Relaxed structures: PdO

A uniaxial stress strained PdO along [001]. Positive strain is tensile. The atoms and the rest of the lattice relaxed, so that the only stress is the imposed one.

PdO (P42/mmc), relaxed in optB86b-vdW (VASP):
{"group": "P4_2/mmc", "cell": {"a": 3.052, "c": 5.399}, "sites": [["O", "2e", 0, 0, 0.25], ["Pd", "2c", 0, 0.5, 0]]}

PdO (P42/mmc), relaxed in OFR2 (VASP):
{"group": "P4_2/mmc", "cell": {"a": 3.041, "c": 5.353}, "sites": [["O", "2e", 0, 0, 0.25], ["Pd", "2c", 0, 0.5, 0]]}

PdO (P42/mmc), relaxed in LAK (VASP):
{"group": "P4_2/mmc", "cell": {"a": 3.125, "c": 5.427}, "sites": [["O", "2e", 0, 0, 0.25], ["Pd", "2c", 0, 0.5, 0]]}

PdO (P42/mmc), relaxed in r2SCAN0 (VASP):
{"group": "P4_2/mmc", "cell": {"a": 3.043, "c": 5.294}, "sites": [["O", "2e", 0, 0, 0.25], ["Pd", "2c", 0, 0.5, 0]]}

PdO (P42/mmc), relaxed in LDA (SIESTA):
{"group": "P4_2/mmc", "cell": {"a": 3.002, "c": 5.319}, "sites": [["O", "2e", 0, 0, 0.25], ["Pd", "2c", 0, 0.5, 0]]}

PdO (P42/mmc), +1% uniaxial strain along [001], relaxed in r2SCAN (VASP):
{"group": "P4_2/mmc", "cell": {"a": 3.041, "c": 5.427}, "sites": [["O", "2e", 0, 0, 0.25], ["Pd", "2c", 0, 0.5, 0]]}

PdO (P42/mmc), +1% uniaxial strain along [001], relaxed in PBEsol (Quantum ESPRESSO):
{"group": "P4_2/mmc", "cell": {"a": 3.029, "c": 5.416}, "sites": [["O", "2e", 0, 0, 0.25], ["Pd", "2c", 0, 0.5, 0]]}

PdO (P42/mmc), +1% uniaxial strain along [001], relaxed in optB86b-vdW (VASP):
{"group": "P4_2/mmc", "cell": {"a": 3.037, "c": 5.453}, "sites": [["O", "2e", 0, 0, 0.25], ["Pd", "2c", 0, 0.5, 0]]}

PdO (P42/mmc), +1% uniaxial strain along [001], relaxed in OFR2 (VASP):
{"group": "P4_2/mmc", "cell": {"a": 3.026, "c": 5.406}, "sites": [["O", "2e", 0, 0, 0.25], ["Pd", "2c", 0, 0.5, 0]]}

PdO (P42/mmc), +1% uniaxial strain along [001], relaxed in LAK (VASP):
{"group": "P4_2/mmc", "cell": {"a": 3.111, "c": 5.481}, "sites": [["O", "2e", 0, 0, 0.25], ["Pd", "2c", 0, 0.5, 0]]}

PdO (P42/mmc), +1% uniaxial strain along [001], relaxed in r2SCAN0 (VASP):
{"group": "P4_2/mmc", "cell": {"a": 3.029, "c": 5.347}, "sites": [["O", "2e", 0, 0, 0.25], ["Pd", "2c", 0, 0.5, 0]]}

PdO (P42/mmc), +1% uniaxial strain along [001], relaxed in HSE06 (VASP):
{"group": "P4_2/mmc", "cell": {"a": 3.047, "c": 5.344}, "sites": [["O", "2e", 0, 0, 0.25], ["Pd", "2c", 0, 0.5, 0]]}

PdO (P42/mmc), +1% uniaxial strain along [001], relaxed in LDA (SIESTA):
{"group": "P4_2/mmc", "cell": {"a": 2.987, "c": 5.372}, "sites": [["O", "2e", 0, 0, 0.25], ["Pd", "2c", 0, 0.5, 0]]}

PdO (P42/mmc), +2% uniaxial strain along [001], relaxed in r2SCAN (VASP):
{"group": "P4_2/mmc", "cell": {"a": 3.027, "c": 5.481}, "sites": [["O", "2e", 0, 0, 0.25], ["Pd", "2c", 0, 0.5, 0]]}

PdO (P42/mmc), +2% uniaxial strain along [001], relaxed in PBEsol (Quantum ESPRESSO):
{"group": "P4_2/mmc", "cell": {"a": 3.014, "c": 5.469}, "sites": [["O", "2e", 0, 0, 0.25], ["Pd", "2c", 0, 0.5, 0]]}

PdO (P42/mmc), +2% uniaxial strain along [001], relaxed in optB86b-vdW (VASP):
{"group": "P4_2/mmc", "cell": {"a": 3.023, "c": 5.507}, "sites": [["O", "2e", 0, 0, 0.25], ["Pd", "2c", 0, 0.5, 0]]}

PdO (P42/mmc), +2% uniaxial strain along [001], relaxed in OFR2 (VASP):
{"group": "P4_2/mmc", "cell": {"a": 3.012, "c": 5.46}, "sites": [["O", "2e", 0, 0, 0.25], ["Pd", "2c", 0, 0.5, 0]]}

PdO (P42/mmc), +2% uniaxial strain along [001], relaxed in LAK (VASP):
{"group": "P4_2/mmc", "cell": {"a": 3.099, "c": 5.535}, "sites": [["O", "2e", 0, 0, 0.25], ["Pd", "2c", 0, 0.5, 0]]}

PdO (P42/mmc), +2% uniaxial strain along [001], relaxed in r2SCAN0 (VASP):
{"group": "P4_2/mmc", "cell": {"a": 3.016, "c": 5.4}, "sites": [["O", "2e", 0, 0, 0.25], ["Pd", "2c", 0, 0.5, 0]]}

PdO (P42/mmc), +2% uniaxial strain along [001], relaxed in HSE06 (VASP):
{"group": "P4_2/mmc", "cell": {"a": 3.034, "c": 5.396}, "sites": [["O", "2e", 0, 0, 0.25], ["Pd", "2c", 0, 0.5, 0]]}

PdO (P42/mmc), +2% uniaxial strain along [001], relaxed in LDA (SIESTA):
{"group": "P4_2/mmc", "cell": {"a": 2.971, "c": 5.425}, "sites": [["O", "2e", 0, 0, 0.25], ["Pd", "2c", 0, 0.5, 0]]}

PdO (P42/mmc), +3% uniaxial strain along [001], relaxed in r2SCAN (VASP):
{"group": "P4_2/mmc", "cell": {"a": 3.013, "c": 5.534}, "sites": [["O", "2e", 0, 0, 0.25], ["Pd", "2c", 0, 0.5, 0]]}

PdO (P42/mmc), +3% uniaxial strain along [001], relaxed in PBEsol (Quantum ESPRESSO):
{"group": "P4_2/mmc", "cell": {"a": 3.0, "c": 5.523}, "sites": [["O", "2e", 0, 0, 0.25], ["Pd", "2c", 0, 0.5, 0]]}

PdO (P42/mmc), +3% uniaxial strain along [001], relaxed in optB86b-vdW (VASP):
{"group": "P4_2/mmc", "cell": {"a": 3.008, "c": 5.561}, "sites": [["O", "2e", 0, 0, 0.25], ["Pd", "2c", 0, 0.5, 0]]}

PdO (P42/mmc), +3% uniaxial strain along [001], relaxed in OFR2 (VASP):
{"group": "P4_2/mmc", "cell": {"a": 2.998, "c": 5.513}, "sites": [["O", "2e", 0, 0, 0.25], ["Pd", "2c", 0, 0.5, 0]]}

PdO (P42/mmc), +3% uniaxial strain along [001], relaxed in LAK (VASP):
{"group": "P4_2/mmc", "cell": {"a": 3.086, "c": 5.59}, "sites": [["O", "2e", 0, 0, 0.25], ["Pd", "2c", 0, 0.5, 0]]}

PdO (P42/mmc), +3% uniaxial strain along [001], relaxed in r2SCAN0 (VASP):
{"group": "P4_2/mmc", "cell": {"a": 3.004, "c": 5.453}, "sites": [["O", "2e", 0, 0, 0.25], ["Pd", "2c", 0, 0.5, 0]]}

PdO (P42/mmc), +3% uniaxial strain along [001], relaxed in HSE06 (VASP):
{"group": "P4_2/mmc", "cell": {"a": 3.022, "c": 5.449}, "sites": [["O", "2e", 0, 0, 0.25], ["Pd", "2c", 0, 0.5, 0]]}

PdO (P42/mmc), +3% uniaxial strain along [001], relaxed in LDA (SIESTA):
{"group": "P4_2/mmc", "cell": {"a": 2.956, "c": 5.478}, "sites": [["O", "2e", 0, 0, 0.25], ["Pd", "2c", 0, 0.5, 0]]}

PdO (P42/mmc), +3% uniaxial strain along [001], other dimensions held, relaxed in r2SCAN (VASP):
{"group": "P4_2/mmc", "cell": {"a": 3.056, "c": 5.534}, "sites": [["O", "2e", 0, 0, 0.25], ["Pd", "2c", 0, 0.5, 0]]}

PdO (P42/mmc), +3% uniaxial strain along [001], other dimensions held, relaxed in PBEsol (Quantum ESPRESSO):
{"group": "P4_2/mmc", "cell": {"a": 3.044, "c": 5.523}, "sites": [["O", "2e", 0, 0, 0.25], ["Pd", "2c", 0, 0.5, 0]]}

PdO (P42/mmc), +3% uniaxial strain along [001], other dimensions held, relaxed in optB86b-vdW (VASP):
{"group": "P4_2/mmc", "cell": {"a": 3.052, "c": 5.561}, "sites": [["O", "2e", 0, 0, 0.25], ["Pd", "2c", 0, 0.5, 0]]}

PdO (P42/mmc), +3% uniaxial strain along [001], other dimensions held, relaxed in OFR2 (VASP):
{"group": "P4_2/mmc", "cell": {"a": 3.041, "c": 5.513}, "sites": [["O", "2e", 0, 0, 0.25], ["Pd", "2c", 0, 0.5, 0]]}

PdO (P42/mmc), +3% uniaxial strain along [001], other dimensions held, relaxed in LAK (VASP):
{"group": "P4_2/mmc", "cell": {"a": 3.125, "c": 5.59}, "sites": [["O", "2e", 0, 0, 0.25], ["Pd", "2c", 0, 0.5, 0]]}

PdO (P42/mmc), +3% uniaxial strain along [001], other dimensions held, relaxed in r2SCAN0 (VASP):
{"group": "P4_2/mmc", "cell": {"a": 3.043, "c": 5.453}, "sites": [["O", "2e", 0, 0, 0.25], ["Pd", "2c", 0, 0.5, 0]]}

PdO (P42/mmc), +3% uniaxial strain along [001], other dimensions held, relaxed in HSE06 (VASP):
{"group": "P4_2/mmc", "cell": {"a": 3.06, "c": 5.449}, "sites": [["O", "2e", 0, 0, 0.25], ["Pd", "2c", 0, 0.5, 0]]}

PdO (P42/mmc), +3% uniaxial strain along [001], other dimensions held, relaxed in LDA (SIESTA):
{"group": "P4_2/mmc", "cell": {"a": 3.002, "c": 5.478}, "sites": [["O", "2e", 0, 0, 0.25], ["Pd", "2c", 0, 0.5, 0]]}
